Relaxed structures from a DFT study of Be on Al's site in AlN (P63mc)

They can include metastable forms and reference structures, such as a clean host or a free molecule. Learned potentials proposed many of the starting structures, and made any amorphous part.

A periodic cell (Al31BeN32, net moment 1 μB), relaxed in DD-RSH-CAM:
64
Lattice="7.7677 2.6908 -4.9791 -1.5535 8.0724 -4.9791 7.7677 2.6908 4.9791" pbc="T T T"
N 4.657 9.864 -8.051
N 7.767 9.863 -8.051
Al 3.103 8.965 -7.46
Al 6.213 8.968 -7.456
N 7.767 6.197 -5.56
N 4.656 6.28 -5.56
N 3.085 8.97 -5.559
N 6.215 8.952 -5.556
N 9.316 8.952 -5.56
N 10.886 11.672 -5.559
Be 7.767 4.485 -5.417
Al 4.705 4.488 -4.98
Al 6.232 7.134 -4.98
Al 9.299 7.136 -4.978
Al -0.027 7.213 -4.978
Al 3.103 7.177 -4.97
Al 4.651 9.85 -4.969
Al 7.766 9.852 -4.966
Al 10.87 9.868 -4.975
Al 12.451 12.595 -4.978
N 1.551 4.484 -3.071
N 4.658 4.484 -3.075
N 10.876 4.485 -3.071
N 3.108 7.174 -3.066
N 6.213 7.178 -3.075
N 9.321 7.179 -3.071
N 12.425 7.178 -3.068
N 4.66 9.868 -3.071
N 7.765 9.868 -3.068
N 10.87 9.869 -3.074
N 13.978 9.868 -3.068
N 7.767 4.484 -2.803
Al -0.003 3.587 -2.482
Al 3.104 3.589 -2.483
Al 6.162 3.558 -2.463
Al 9.373 3.557 -2.463
Al 1.554 6.273 -2.481
Al 4.664 6.276 -2.479
Al 7.767 6.337 -2.463
Al 10.874 6.279 -2.477
Al 3.112 8.971 -2.481
Al 6.211 8.971 -2.483
Al 9.322 8.974 -2.481
Al 12.423 8.972 -2.479
N 1.484 0.937 -0.58
N 3.105 3.588 -0.585
N 6.208 3.579 -0.568
N 9.332 3.581 -0.568
N 4.66 6.278 -0.579
N 7.771 6.287 -0.568
N 10.889 6.286 -0.577
N 14.051 6.318 -0.582
N 6.212 8.969 -0.585
N 9.309 8.986 -0.58
Al 3.061 1.798 0.001
Al 4.649 4.485 0.013
Al 7.769 4.484 0.006
Al 10.886 4.492 0.014
Al 6.207 7.184 0.013
Al 9.331 7.191 0.011
N 7.764 4.487 1.898
N 10.871 4.484 1.911
Al 6.213 3.59 2.497
Al 9.316 3.59 2.498
